Relaxed structures: Ba2ZrSnO6

In Ba2ZrSnO6, every Sn atom was replaced by Ge or Hf. Each began in the structure of Ba2ZrSnO6, and the atoms and the lattice relaxed within its symmetry.

Ba2ZrSnO6 (P4/mmm), relaxed in MS0 (VASP):
{"group": "P4/mmm", "cell": {"a": 4.182, "c": 8.312}, "sites": [["Ba", "2g", 0, 0, 0.2462], ["O", "2e", 0, 0.5, 0.5], ["O", "2f", 0, 0.5, 0], ["O", "2h", 0.5, 0.5, 0.2471], ["Sn", "1c", 0.5, 0.5, 0], ["Zr", "1d", 0.5, 0.5, 0.5]]}

Ba2ZrGeO6 (P4/mmm), unstable to distortion according to a learned potential, relaxed in MS0 (VASP):
{"group": "P4/mmm", "cell": {"a": 4.126, "c": 7.946}, "sites": [["Ba", "2g", 0, 0, 0.2349], ["Ge", "1c", 0.5, 0.5, 0], ["O", "2e", 0, 0.5, 0.5], ["O", "2f", 0, 0.5, 0], ["O", "2h", 0.5, 0.5, 0.231], ["Zr", "1d", 0.5, 0.5, 0.5]]}

Ba2ZrHfO6 (P4/mmm), relaxed in HSE06 (VASP):
{"group": "P4/mmm", "cell": {"a": 4.175, "c": 8.352}, "sites": [["Ba", "2g", 0, 0, 0.2487], ["Hf", "1c", 0.5, 0.5, 0], ["O", "2e", 0, 0.5, 0.5], ["O", "2f", 0, 0.5, 0], ["O", "2h", 0.5, 0.5, 0.2482], ["Zr", "1d", 0.5, 0.5, 0.5]]}

Ba2ZrHfO6 (P4/mmm), relaxed in MS0 (VASP):
{"group": "P4/mmm", "cell": {"a": 4.185, "c": 8.372}, "sites": [["Ba", "2g", 0, 0, 0.2483], ["Hf", "1c", 0.5, 0.5, 0], ["O", "2e", 0, 0.5, 0.5], ["O", "2f", 0, 0.5, 0], ["O", "2h", 0.5, 0.5, 0.2477], ["Zr", "1d", 0.5, 0.5, 0.5]]}

Ba2ZrGeO6 (P4/mmm), held on the lattice of Ba2ZrSnO6, relaxed in MS0 (VASP):
{"group": "P4/mmm", "cell": {"a": 4.183, "c": 8.312}, "sites": [["Ba", "2g", 0, 0, 0.2311], ["Ge", "1c", 0.5, 0.5, 0], ["O", "2e", 0, 0.5, 0.5], ["O", "2f", 0, 0.5, 0], ["O", "2h", 0.5, 0.5, 0.2293], ["Zr", "1d", 0.5, 0.5, 0.5]]}
